Crystal record: Bi3SbW2O12 (Cm)

Bi3SbW2O12 was modelled from Bi2WO6 (C2/m) by replacing 25% of the Bi by Sb in an ordered pattern.

How was it computed?
PBEsol: plane-wave DFT (VASP), gave the structure
HSE06: hybrid DFT (VASP), at the PBEsol geometry
PET-OMAD-S: machine-learned potential, relaxed for itself

Computing times, on virtual CPUs of a shared Intel Xeon server
Method | k-points | One run
PBEsol (VASP) | 6×3×6 | 3.8 min on 4 CPUs
r2SCAN (VASP) | 6×3×6 | 3.2 min on 8 CPUs
HSE06 (VASP) | 3×2×3 | 15 min on 16 CPUs
PET-OMAD-S | n/a | under 1 s on 1 CPU
One run is the wall time to compute the 18-atom cell from scratch, at fixed geometry with those k-points, plus any analysis of its bands, orbitals and charges, which differs between methods.

A machine-learned potential finds that this structure, once disturbed, distorts and gains at least 19 meV per atom. Spin-orbit coupling is left out of the properties listed below, though the crystal holds Bi, Sb and W.

What does the calculation predict?
Property | Method and value
Band gap (eV) | PBEsol gives 1.78, HSE06 gives 2.78
Formation energy (eV/atom) | PBEsol gives −1.763
Volume per atom (Å³) | PBEsol gives 13.56, PET-OMAD-S gives 13.55

In PBEsol the gap is indirect; the valence edge is mainly O p; the conduction edge is mainly W d.

What is known of its stability?
At 0 K, PET-OMAD-S finds it unstable, with imaginary vibration at the zone centre (down to 100i cm⁻¹).

Where are the atoms?
The crystal is monoclinic, Cm (No. 8), with a = 16.021 Å, b = 3.803 Å, c = 8.152 Å, β = 100.7°. Its sites are O 2a (0.0057, 0, 0.681), 2a (0.9891, 0, 0.311), 2a (0.2308, 0, 0.357), 2a (0.7688, 0, 0.640), 2a (0.2527, 0, 0.892), 2a (0.7447, 0, 0.120), 2a (0.3870, 0, 0.160), 2a (0.6127, 0, 0.823), 2a (0.4194, 0, 0.491), 2a (0.5774, 0, 0.503), 2a (0.4296, 0, 0.840), 2a (0.5693, 0, 0.157); W 2a (0.4948, 0, 0.291), 2a (0.5049, 0, 0.702); Sb 2a (0.1756, 0, 0.086); Bi 2a (0.8366, 0, 0.931), 2a (0.1784, 0, 0.616), 2a (0.8227, 0, 0.398).